Relaxed structures: Li4SbVO6

In Li4SbVO6, a fraction x of the Sb atoms was replaced by As. Every composition used one cell of 24 atoms with 2 of these sites, and the atoms and the lattice relaxed.

Li4AsVO6 (C2), relaxed in PBE (Quantum ESPRESSO):
{"group": "C2", "cell": {"a": 5.149, "b": 8.9, "c": 5.094, "beta": 109.96}, "sites": [["As", "2a", 0, 0.333, 0], ["Li", "2a", 0, 0.0001, 0], ["Li", "2b", 0, 0.1604, 0.5], ["Li", "2b", 0, 0.5076, 0.5], ["Li", "2b", 0, 0.835, 0.5], ["O", "4c", 0.2217, 0.5076, 0.2306], ["O", "4c", 0.2353, 0.6726, 0.7759], ["O", "4c", 0.2405, 0.8178, 0.2264], ["V", "2a", 0, 0.668, 0]]}
